Relaxed structures: Ag2SbGaSe4

In Ag2SbGaSe4, every Ga atom was replaced by Al, Sc or In. Each began in the structure of Ag2SbGaSe4, and the atoms and the lattice relaxed within its symmetry.

Ag2SbGaSe4 (Ama2), unstable to distortion according to a learned potential, relaxed in PBEsol (VASP):
{"group": "Ama2", "cell": {"a": 8.697, "b": 8.307, "c": 11.931}, "sites": [["Ag", "4a", 0, 0, 0.9939], ["Ag", "4b", 0.25, 0.2229, 0.7422], ["Ga", "4b", 0.25, 0.271, 0.2537], ["Sb", "4a", 0, 0, 0.503], ["Se", "4b", 0.25, 0.0059, 0.3492], ["Se", "4b", 0.25, 0.4863, 0.3806], ["Se", "8c", 0.0163, 0.2398, 0.1387]]}

Ag2SbAlSe4 (Ama2), unstable to distortion according to a learned potential, relaxed in r2SCAN (VASP):
{"group": "Ama2", "cell": {"a": 8.988, "b": 8.41, "c": 11.715}, "sites": [["Ag", "4a", 0, 0, 0.9907], ["Ag", "4b", 0.25, 0.2299, 0.7451], ["Al", "4b", 0.25, 0.2723, 0.2524], ["Sb", "4a", 0, 0, 0.5013], ["Se", "4b", 0.25, 0.0162, 0.3505], ["Se", "4b", 0.25, 0.4833, 0.3795], ["Se", "8c", 0.023, 0.246, 0.1402]]}

Ag2SbScSe4 (Ama2), unstable to distortion according to a learned potential, relaxed in r2SCAN (VASP):
{"group": "Ama2", "cell": {"a": 9.452, "b": 8.351, "c": 11.69}, "sites": [["Ag", "4a", 0, 0, 0.985], ["Ag", "4b", 0.25, 0.2206, 0.7437], ["Sb", "4a", 0, 0, 0.4974], ["Sc", "4b", 0.25, 0.265, 0.2459], ["Se", "4b", 0.25, 0.4851, 0.3892], ["Se", "4b", 0.25, 0.4992, 0.8645], ["Se", "8c", 0.0057, 0.2488, 0.1372]]}

Ag2SbInSe4 (Ama2), unstable to distortion according to a learned potential, relaxed in r2SCAN (VASP):
{"group": "Ama2", "cell": {"a": 9.211, "b": 8.548, "c": 11.958}, "sites": [["Ag", "4a", 0, 0, 0.9935], ["Ag", "4b", 0.25, 0.2292, 0.7441], ["In", "4b", 0.25, 0.2821, 0.2526], ["Sb", "4a", 0, 0, 0.4957], ["Se", "4b", 0.25, 0.0043, 0.8918], ["Se", "4b", 0.25, 0.0057, 0.3553], ["Se", "8c", 0.0078, 0.2507, 0.1336]]}

Ag2SbScSe4 (Ama2), held on the lattice of Ag2SbGaSe4, relaxed in PBEsol (VASP):
{"group": "Ama2", "cell": {"a": 8.697, "b": 8.307, "c": 11.931}, "sites": [["Ag", "4a", 0, 0, 0.9962], ["Ag", "4b", 0.25, 0.1813, 0.7452], ["Sb", "4a", 0, 0, 0.5002], ["Sc", "4b", 0.25, 0.2451, 0.2461], ["Se", "4b", 0.25, 0.46, 0.3891], ["Se", "4b", 0.25, 0.4713, 0.8539], ["Se", "8c", 0.0028, 0.2573, 0.6346]]}

Ag2SbScSe4 (Ama2), held on the lattice of Ag2SbGaSe4, relaxed in r2SCAN (VASP):
{"group": "Ama2", "cell": {"a": 8.967, "b": 8.42, "c": 11.802}, "sites": [["Ag", "4a", 0, 0, 0.9932], ["Ag", "4b", 0.25, 0.1943, 0.7452], ["Sb", "4a", 0, 0, 0.4994], ["Sc", "4b", 0.25, 0.2513, 0.2468], ["Se", "4b", 0.25, 0.4673, 0.3889], ["Se", "4b", 0.25, 0.4817, 0.8568], ["Se", "8c", 0.0016, 0.2466, 0.1349]]}
